Computed properties of HgMnF6 (C2/m)

This crystal was modelled from HgTcF6 (C2/m) by replacing Tc by Mn.

VASP relaxed the cell in r2SCAN+rVV10, with PBE PAW potentials (F, Mn_pv, Hg), a 520 eV cutoff, Gaussian smearing of 0.1 eV. That geometry also served for the hybrid HSE06 (VASP) and vdW-DF-cx+SOC (VASP). A copy was also relaxed with rev-vdW-DF2 (VASP).

Computing times, on virtual CPUs of a shared Intel Xeon server
Method | k-points | One run
r2SCAN+rVV10 (VASP) | 6×6×5 | not given
rev-vdW-DF2 (VASP) | 6×6×5 | not given
vdW-DF-cx+SOC (VASP) | 6×6×5 | not given
LAK (VASP) | 6×6×5 | not given
SCAN+rVV10 (VASP) | 6×6×5 | not given
B3PW91 (VASP) | 3×3×3 | not given
HSE06 (VASP) | 3×3×3 | not given
PBEsol+DMFT (w2dynamics) | 8×8×8 | 11 min on 8 CPUs
One run is the wall time to compute the 8-atom cell from scratch, at fixed geometry with those k-points, plus any analysis of its bands, orbitals and charges, which differs between methods. DMFT's k-points and times are for primitive cells, which can have fewer atoms, and one run covers its bands and all the iterations of its loop.

The formation energy's elemental references include antiferromagnetic fcc Mn. The spins were started parallel, and another order may lie lower.

The crystal is monoclinic (C2/m). Its primitive cell in fractional coordinates:
a, b, c = 4.674, 4.674, 4.706 Å; α, β, γ = 96.41°, 96.41°, 107.35°
F 0.7786 0.7786 0.3534
F 0.2214 0.2214 0.6466
F 0.5232 0.1946 0.2389
F 0.4768 0.8054 0.7611
F 0.8054 0.4768 0.7611
F 0.1946 0.5232 0.2389
Mn 0.5 0.5 0.5
Hg 0 0 0

Mn has 6 F at 1.81 Å; Hg has 6 F at 2.24 to 2.43 Å.

Property | r2SCAN+rVV10 | HSE06 | rev-vdW-DF2 | vdW-DF-cx+SOC
Band gap (eV) | 2.72 | 4.46 | 1.62 | 1.58
Formation energy (eV/atom) | −2.280 | n/a | −2.033 | n/a
Spin moment per atom (μB) | 0.37 | 0.38 | 0.37 | 0.37
Volume per atom (Å³) | 12.05 | n/a | 12.93 | n/a

In r2SCAN+rVV10 the valence edge is mainly F p and Mn d; the conduction edge is mainly Mn d and F p. Dynamical mean-field theory (PBEsol+DMFT in w2dynamics; U = 6.8 eV and J = 0.76 eV on Mn d; a static U of 12 eV on F p) describes the paramagnet at 600 K. Such results depend on U and J, and a gap is typically 0.6 eV off. The paramagnet is an insulator, whose states are 18% Mn d just below the gap and 79% just above. It has a gap of about 2.8 eV and unscreened d moments of up to 3.0 μB.